Trigonal Sn2ZrRuO6 from first principles

This crystal was modelled from Pb2ZrTiO6 (P4/mmm; itself made from PbTiO3 by substitution) by replacing Ti by Sn, then relaxing it anew from a structure of space group R3m, then replacing Sn by Ru, then replacing Pb by Sn.

VASP relaxed the cell in PBE, with PBE PAW potentials (O, Zr_sv, Ru_pv, Sn_d), a 520 eV cutoff, Gaussian smearing of 0.1 eV. That geometry also served for r2SCAN (VASP). A copy was also relaxed with the machine-learned potential MACE-MPA-0.

Computing times, on virtual CPUs of a shared server
Method | k-points | One run
PBE (VASP) | 6×6×6 | 4.4 min on 2 CPUs
r2SCAN (VASP) | 6×6×6 | 3.5 min on 6 CPUs
MACE-MPA-0 | n/a | under 1 s on 1 CPU
One run is the wall time to compute the 10-atom cell from scratch, at fixed geometry with those k-points, plus any analysis of its bands, orbitals and charges, which differs between methods.

A machine-learned potential finds that this structure, once disturbed, distorts and gains at least 8 meV per atom. The density of states is a broadened average over interpolated bands, and can be 20% or more from the value at the Fermi level itself. PBE often misses the gap of magnetic compounds like this one. The spins were started parallel, and another order may lie lower.

The crystal is trigonal (R3m). Its primitive cell in extended XYZ format, in Å:
10
Lattice="-4.8134 -1.663 2.8805 -4.8134 3.3261 0 -4.8134 -1.663 -2.8805" pbc="T T T"
O -8.31 -1.704 0
O -5.984 1.559 0
O -8.31 0.852 1.476
O -5.984 -0.78 -1.35
O -8.31 0.852 -1.476
O -5.984 -0.78 1.35
Ru -7.26 0 0
Zr -0.145 0 0
Sn -11.471 0 0
Sn -4.203 0 0

Formation energy (eV/atom): PBE gives −1.682, MACE-MPA-0 gives −1.793
Spin moment per atom (μB): PBE gives 0.20, r2SCAN gives 0.20
Volume per atom (Å³): PBE gives 13.83, MACE-MPA-0 gives 14.10
Density of states within 0.4 eV of E_F (states/eV per atom): PBE gives 0.34, r2SCAN gives 0.27

It has no band gap in PBE, and the states at the Fermi level are mainly Ru d and O p.

At 0 K, MACE-MPA-0 finds it unstable against strain.